Relaxed structures: CaMg2La

In CaMg2La, one Ca atom in 8 was replaced by Sc or Ti. All runs used one cell of 32 atoms, in which the atoms and the lattice relaxed.

CaMg2La (Fm-3m), relaxed in HSE06:
{"group": "Fm-3m", "cell": {"a": 7.965}, "sites": [["Ca", "4a", 0, 0, 0], ["La", "4b", 0, 0, 0.5], ["Mg", "8c", 0.25, 0.25, 0.25]]}

Sc substituting for Ca in CaMg2La (Fm-3m), 1 in 8, relaxed in PBEsol:
{"group": "Fm-3m", "cell": {"a": 15.577}, "sites": [["Ca", "4b", 0, 0, 0.5], ["Ca", "24d", 0, 0.25, 0.25], ["La", "8c", 0.25, 0.25, 0.25], ["La", "24e", 0, 0, 0.2482], ["Mg", "32f", 0.1211, 0.1211, 0.1211], ["Mg", "32f", 0.1244, 0.1244, 0.3756], ["Sc", "4a", 0, 0, 0]]}

Sc substituting for Ca in CaMg2La (Fm-3m), 1 in 8, relaxed in r2SCAN:
{"group": "Fm-3m", "cell": {"a": 15.812}, "sites": [["Ca", "4b", 0, 0, 0.5], ["Ca", "24d", 0, 0.25, 0.25], ["La", "8c", 0.25, 0.25, 0.25], ["La", "24e", 0, 0, 0.2483], ["Mg", "32f", 0.1208, 0.1208, 0.1208], ["Mg", "32f", 0.1241, 0.1241, 0.3759], ["Sc", "4a", 0, 0, 0]]}

Sc substituting for Ca in CaMg2La (Fm-3m), 1 in 8, relaxed in HSE06:
{"group": "Fm-3m", "cell": {"a": 15.833}, "sites": [["Ca", "4b", 0, 0, 0.5], ["Ca", "24d", 0, 0.25, 0.25], ["La", "8c", 0.25, 0.25, 0.25], ["La", "24e", 0, 0, 0.2471], ["Mg", "32f", 0.1212, 0.1212, 0.1212], ["Mg", "32f", 0.1241, 0.1241, 0.3759], ["Sc", "4a", 0, 0, 0]]}

Ti substituting for Ca in CaMg2La (Fm-3m), 1 in 8, spin-polarized, relaxed in PBEsol:
{"group": "Fm-3m", "cell": {"a": 15.527}, "sites": [["Ca", "4b", 0, 0, 0.5], ["Ca", "24d", 0, 0.25, 0.25], ["La", "8c", 0.25, 0.25, 0.25], ["La", "24e", 0, 0, 0.2479], ["Mg", "32f", 0.1186, 0.1186, 0.1186], ["Mg", "32f", 0.1241, 0.1241, 0.3759], ["Ti", "4a", 0, 0, 0]]}

Ti substituting for Ca in CaMg2La (Fm-3m), 1 in 8, spin-polarized, relaxed in r2SCAN:
{"group": "Fm-3m", "cell": {"a": 15.77}, "sites": [["Ca", "4b", 0, 0, 0.5], ["Ca", "24d", 0, 0.25, 0.25], ["La", "8c", 0.25, 0.25, 0.25], ["La", "24e", 0, 0, 0.2469], ["Mg", "32f", 0.1197, 0.1197, 0.1197], ["Mg", "32f", 0.124, 0.124, 0.376], ["Ti", "4a", 0, 0, 0]]}

Ti substituting for Ca in CaMg2La (Fm-3m), 1 in 8, spin-polarized, relaxed in HSE06:
{"group": "Fm-3m", "cell": {"a": 15.806}, "sites": [["Ca", "4b", 0, 0, 0.5], ["Ca", "24d", 0, 0.25, 0.25], ["La", "8c", 0.25, 0.25, 0.25], ["La", "24e", 0, 0, 0.2452], ["Mg", "32f", 0.121, 0.121, 0.121], ["Mg", "32f", 0.124, 0.124, 0.376], ["Ti", "4a", 0, 0, 0]]}
